Relaxed structures: SnMoS2Se2

Biaxial strain was applied to SnMoS2Se2 in the (0001) plane. Positive strain is tensile. The atoms and the rest of the lattice relaxed, so that the only stress is the imposed one.

SnMoS2Se2 (P3m1), relaxed in rVV10:
{"group": "P3m1", "cell": {"a": 3.487, "c": 25.397}, "sites": [["Mo", "1a", 0, 0, 0.1208], ["Mo", "1a", 0, 0, 0.6372], ["S", "1a", 0, 0, 0.8086], ["S", "1a", 0, 0, 0.9389], ["S", "1c", "2/3", "1/3", 0.1788], ["S", "1c", "2/3", "1/3", 0.6953], ["Se", "1a", 0, 0, 0.2981], ["Se", "1a", 0, 0, 0.4487], ["Se", "1c", "2/3", "1/3", 0.0552], ["Se", "1c", "2/3", "1/3", 0.5717], ["Sn", "1c", "2/3", "1/3", 0.3732], ["Sn", "1c", "2/3", "1/3", 0.8735]]}

SnMoS2Se2 (P3m1), -0.75% biaxial strain in the (0001) plane, relaxed in r2SCAN+rVV10:
{"group": "P3m1", "cell": {"a": 3.421, "c": 25.28}, "sites": [["Mo", "1a", 0, 0, 0.1236], ["Mo", "1a", 0, 0, 0.6338], ["S", "1a", 0, 0, 0.8095], ["S", "1a", 0, 0, 0.9378], ["S", "1c", "2/3", "1/3", 0.1817], ["S", "1c", "2/3", "1/3", 0.6918], ["Se", "1a", 0, 0, 0.3028], ["Se", "1a", 0, 0, 0.4442], ["Se", "1c", "2/3", "1/3", 0.059], ["Se", "1c", "2/3", "1/3", 0.5691], ["Sn", "1c", "2/3", "1/3", 0.3733], ["Sn", "1c", "2/3", "1/3", 0.8734]]}

SnMoS2Se2 (P3m1), -0.75% biaxial strain in the (0001) plane, relaxed in rVV10:
{"group": "P3m1", "cell": {"a": 3.46, "c": 25.598}, "sites": [["Mo", "1a", 0, 0, 0.1198], ["Mo", "1a", 0, 0, 0.6382], ["S", "1a", 0, 0, 0.8089], ["S", "1a", 0, 0, 0.9385], ["S", "1c", "2/3", "1/3", 0.1776], ["S", "1c", "2/3", "1/3", 0.6961], ["Se", "1a", 0, 0, 0.2968], ["Se", "1a", 0, 0, 0.4499], ["Se", "1c", "2/3", "1/3", 0.0545], ["Se", "1c", "2/3", "1/3", 0.5729], ["Sn", "1c", "2/3", "1/3", 0.3733], ["Sn", "1c", "2/3", "1/3", 0.8735]]}

SnMoS2Se2 (P3m1), +0.75% biaxial strain in the (0001) plane, relaxed in r2SCAN+rVV10:
{"group": "P3m1", "cell": {"a": 3.473, "c": 25.042}, "sites": [["Mo", "1a", 0, 0, 0.1243], ["Mo", "1a", 0, 0, 0.6331], ["S", "1a", 0, 0, 0.8092], ["S", "1a", 0, 0, 0.9382], ["S", "1c", "2/3", "1/3", 0.1824], ["S", "1c", "2/3", "1/3", 0.6911], ["Se", "1a", 0, 0, 0.3031], ["Se", "1a", 0, 0, 0.4439], ["Se", "1c", "2/3", "1/3", 0.0596], ["Se", "1c", "2/3", "1/3", 0.5684], ["Sn", "1c", "2/3", "1/3", 0.3733], ["Sn", "1c", "2/3", "1/3", 0.8735]]}

SnMoS2Se2 (P3m1), +0.75% biaxial strain in the (0001) plane, relaxed in rVV10:
{"group": "P3m1", "cell": {"a": 3.513, "c": 25.241}, "sites": [["Mo", "1a", 0, 0, 0.1213], ["Mo", "1a", 0, 0, 0.6367], ["S", "1a", 0, 0, 0.8084], ["S", "1a", 0, 0, 0.9392], ["S", "1c", "2/3", "1/3", 0.1794], ["S", "1c", "2/3", "1/3", 0.6949], ["Se", "1a", 0, 0, 0.2985], ["Se", "1a", 0, 0, 0.4483], ["Se", "1c", "2/3", "1/3", 0.0556], ["Se", "1c", "2/3", "1/3", 0.5711], ["Sn", "1c", "2/3", "1/3", 0.3732], ["Sn", "1c", "2/3", "1/3", 0.8735]]}

SnMoS2Se2 (P3m1), +1.5% biaxial strain in the (0001) plane, relaxed in r2SCAN+rVV10:
{"group": "P3m1", "cell": {"a": 3.499, "c": 24.916}, "sites": [["Mo", "1a", 0, 0, 0.1247], ["Mo", "1a", 0, 0, 0.6328], ["S", "1a", 0, 0, 0.809], ["S", "1a", 0, 0, 0.9384], ["S", "1c", "2/3", "1/3", 0.1827], ["S", "1c", "2/3", "1/3", 0.6908], ["Se", "1a", 0, 0, 0.3032], ["Se", "1a", 0, 0, 0.4438], ["Se", "1c", "2/3", "1/3", 0.0599], ["Se", "1c", "2/3", "1/3", 0.568], ["Sn", "1c", "2/3", "1/3", 0.3733], ["Sn", "1c", "2/3", "1/3", 0.8735]]}

SnMoS2Se2 (P3m1), +1.5% biaxial strain in the (0001) plane, relaxed in rVV10:
{"group": "P3m1", "cell": {"a": 3.539, "c": 25.036}, "sites": [["Mo", "1a", 0, 0, 0.1222], ["Mo", "1a", 0, 0, 0.6358], ["S", "1a", 0, 0, 0.808], ["S", "1a", 0, 0, 0.9397], ["S", "1c", "2/3", "1/3", 0.1805], ["S", "1c", "2/3", "1/3", 0.6942], ["Se", "1a", 0, 0, 0.2992], ["Se", "1a", 0, 0, 0.4477], ["Se", "1c", "2/3", "1/3", 0.0562], ["Se", "1c", "2/3", "1/3", 0.5699], ["Sn", "1c", "2/3", "1/3", 0.3732], ["Sn", "1c", "2/3", "1/3", 0.8735]]}

SnMoS2Se2 (P3m1), +1.5% biaxial strain in the (0001) plane, other dimensions held, relaxed in r2SCAN+rVV10:
{"group": "P3m1", "cell": {"a": 3.499, "c": 25.176}, "sites": [["Mo", "1a", 0, 0, 0.1247], ["Mo", "1a", 0, 0, 0.6327], ["S", "1a", 0, 0, 0.8097], ["S", "1a", 0, 0, 0.9378], ["S", "1c", "2/3", "1/3", 0.1822], ["S", "1c", "2/3", "1/3", 0.6902], ["Se", "1a", 0, 0, 0.3038], ["Se", "1a", 0, 0, 0.443], ["Se", "1c", "2/3", "1/3", 0.0606], ["Se", "1c", "2/3", "1/3", 0.5685], ["Sn", "1c", "2/3", "1/3", 0.3732], ["Sn", "1c", "2/3", "1/3", 0.8735]]}

SnMoS2Se2 (P3m1), +1.5% biaxial strain in the (0001) plane, other dimensions held, relaxed in rVV10:
{"group": "P3m1", "cell": {"a": 3.539, "c": 25.39}, "sites": [["Mo", "1a", 0, 0, 0.1216], ["Mo", "1a", 0, 0, 0.6362], ["S", "1a", 0, 0, 0.8088], ["S", "1a", 0, 0, 0.9387], ["S", "1c", "2/3", "1/3", 0.1792], ["S", "1c", "2/3", "1/3", 0.6939], ["Se", "1a", 0, 0, 0.2998], ["Se", "1a", 0, 0, 0.4472], ["Se", "1c", "2/3", "1/3", 0.0566], ["Se", "1c", "2/3", "1/3", 0.5712], ["Sn", "1c", "2/3", "1/3", 0.3733], ["Sn", "1c", "2/3", "1/3", 0.8735]]}
